Relaxed structures: Sr2CuSb

In Sr2CuSb, a fraction x of the Sr atoms was replaced by Ca. Every composition used one cell of 8 atoms with 4 of these sites, and the atoms and the lattice relaxed.

Sr2CuSb (I4/mmm), relaxed in r2SCAN (VASP):
{"group": "I4/mmm", "cell": {"a": 5.556, "c": 7.825}, "sites": [["Cu", "2a", 0, 0, 0], ["Sb", "2b", 0, 0, 0.5], ["Sr", "4d", 0, 0.5, 0.25]]}

Sr2CuSb (I4/mmm), relaxed in PBEsol (VASP):
{"group": "I4/mmm", "cell": {"a": 5.477, "c": 7.706}, "sites": [["Cu", "2a", 0, 0, 0], ["Sb", "2b", 0, 0, 0.5], ["Sr", "4d", 0, 0.5, 0.25]]}

Sr2CuSb (I4/mmm), relaxed in LDA (GPAW):
{"group": "I4/mmm", "cell": {"a": 5.397, "c": 7.593}, "sites": [["Cu", "2a", 0, 0, 0], ["Sb", "2b", 0, 0, 0.5], ["Sr", "4d", 0, 0.5, 0.25]]}

Sr2CuSb (I4/mmm), relaxed in HSE06 (VASP):
{"group": "I4/mmm", "cell": {"a": 5.564, "c": 7.876}, "sites": [["Cu", "2a", 0, 0, 0], ["Sb", "2b", 0, 0, 0.5], ["Sr", "4d", 0, 0.5, 0.25]]}

Sr2CuSb (I4/mmm), relaxed in optB88-vdW (SIESTA):
{"group": "I4/mmm", "cell": {"a": 5.552, "c": 7.818}, "sites": [["Cu", "2a", 0, 0, 0], ["Sb", "2b", 0, 0, 0.5], ["Sr", "4d", 0, 0.5, 0.25]]}

Sr3CaCu2Sb2 (P-4m2), relaxed in PBEsol (VASP):
{"group": "P-4m2", "cell": {"a": 5.413, "c": 7.6}, "sites": [["Ca", "1d", 0, 0, 0.5], ["Cu", "2g", 0, 0.5, 0.2629], ["Sb", "2g", 0, 0.5, 0.74], ["Sr", "1a", 0, 0, 0], ["Sr", "1b", 0.5, 0.5, 0], ["Sr", "1c", 0.5, 0.5, 0.5]]}

Sr3CaCu2Sb2 (P-4m2), relaxed in LDA (GPAW):
{"group": "P-4m2", "cell": {"a": 5.334, "c": 7.486}, "sites": [["Ca", "1d", 0, 0, 0.5], ["Cu", "2g", 0, 0.5, 0.2634], ["Sb", "2g", 0, 0.5, 0.7399], ["Sr", "1a", 0, 0, 0], ["Sr", "1b", 0.5, 0.5, 0], ["Sr", "1c", 0.5, 0.5, 0.5]]}

SrCaCuSb (I-4m2), relaxed in r2SCAN (VASP):
{"group": "I-4m2", "cell": {"a": 5.415, "c": 7.618}, "sites": [["Ca", "2c", 0, 0.5, 0.25], ["Cu", "2a", 0, 0, 0], ["Sb", "2b", 0, 0, 0.5], ["Sr", "2d", 0, 0.5, 0.75]]}

SrCaCuSb (I-4m2), relaxed in PBEsol (VASP):
{"group": "I-4m2", "cell": {"a": 5.344, "c": 7.509}, "sites": [["Ca", "2c", 0, 0.5, 0.25], ["Cu", "2a", 0, 0, 0], ["Sb", "2b", 0, 0, 0.5], ["Sr", "2d", 0, 0.5, 0.75]]}

SrCaCuSb (I-4m2), relaxed in LDA (GPAW):
{"group": "I-4m2", "cell": {"a": 5.264, "c": 7.398}, "sites": [["Ca", "2c", 0, 0.5, 0.25], ["Cu", "2a", 0, 0, 0], ["Sb", "2b", 0, 0, 0.5], ["Sr", "2d", 0, 0.5, 0.75]]}

SrCaCuSb (I-4m2), relaxed in HSE06 (VASP):
{"group": "I-4m2", "cell": {"a": 5.426, "c": 7.679}, "sites": [["Ca", "2c", 0, 0.5, 0.25], ["Cu", "2a", 0, 0, 0], ["Sb", "2b", 0, 0, 0.5], ["Sr", "2d", 0, 0.5, 0.75]]}

SrCaCuSb (I-4m2), relaxed in optB88-vdW (SIESTA):
{"group": "I-4m2", "cell": {"a": 5.411, "c": 7.607}, "sites": [["Ca", "2c", 0, 0.5, 0.25], ["Cu", "2a", 0, 0, 0], ["Sb", "2b", 0, 0, 0.5], ["Sr", "2d", 0, 0.5, 0.75]]}

SrCa3Cu2Sb2 (P-4m2), relaxed in PBEsol (VASP):
{"group": "P-4m2", "cell": {"a": 5.274, "c": 7.392}, "sites": [["Ca", "1a", 0, 0, 0], ["Ca", "1b", 0.5, 0.5, 0], ["Ca", "1d", 0, 0, 0.5], ["Cu", "2g", 0, 0.5, 0.2335], ["Sb", "2g", 0, 0.5, 0.7617], ["Sr", "1c", 0.5, 0.5, 0.5]]}

SrCa3Cu2Sb2 (P-4m2), relaxed in LDA (GPAW):
{"group": "P-4m2", "cell": {"a": 5.196, "c": 7.279}, "sites": [["Ca", "1a", 0, 0, 0], ["Ca", "1b", 0.5, 0.5, 0], ["Ca", "1d", 0, 0, 0.5], ["Cu", "2g", 0, 0.5, 0.2315], ["Sb", "2g", 0, 0.5, 0.762], ["Sr", "1c", 0.5, 0.5, 0.5]]}

SrCa3Cu2Sb2 (P-4m2), relaxed in HSE06 (VASP):
{"group": "P-4m2", "cell": {"a": 5.358, "c": 7.577}, "sites": [["Ca", "1a", 0, 0, 0], ["Ca", "1b", 0.5, 0.5, 0], ["Ca", "1d", 0, 0, 0.5], ["Cu", "2g", 0, 0.5, 0.2394], ["Sb", "2g", 0, 0.5, 0.7617], ["Sr", "1c", 0.5, 0.5, 0.5]]}

Ca2CuSb (I4/mmm), relaxed in r2SCAN (VASP):
{"group": "I4/mmm", "cell": {"a": 5.261, "c": 7.398}, "sites": [["Ca", "4d", 0, 0.5, 0.25], ["Cu", "2a", 0, 0, 0], ["Sb", "2b", 0, 0, 0.5]]}

Ca2CuSb (I4/mmm), relaxed in PBEsol (VASP):
{"group": "I4/mmm", "cell": {"a": 5.197, "c": 7.298}, "sites": [["Ca", "4d", 0, 0.5, 0.25], ["Cu", "2a", 0, 0, 0], ["Sb", "2b", 0, 0, 0.5]]}

Ca2CuSb (I4/mmm), relaxed in LDA (GPAW):
{"group": "I4/mmm", "cell": {"a": 5.117, "c": 7.188}, "sites": [["Ca", "4d", 0, 0.5, 0.25], ["Cu", "2a", 0, 0, 0], ["Sb", "2b", 0, 0, 0.5]]}

Ca2CuSb (I4/mmm), relaxed in HSE06 (VASP):
{"group": "I4/mmm", "cell": {"a": 5.273, "c": 7.464}, "sites": [["Ca", "4d", 0, 0.5, 0.25], ["Cu", "2a", 0, 0, 0], ["Sb", "2b", 0, 0, 0.5]]}

Ca2CuSb (I4/mmm), relaxed in optB88-vdW (SIESTA):
{"group": "I4/mmm", "cell": {"a": 5.255, "c": 7.377}, "sites": [["Ca", "4d", 0, 0.5, 0.25], ["Cu", "2a", 0, 0, 0], ["Sb", "2b", 0, 0, 0.5]]}
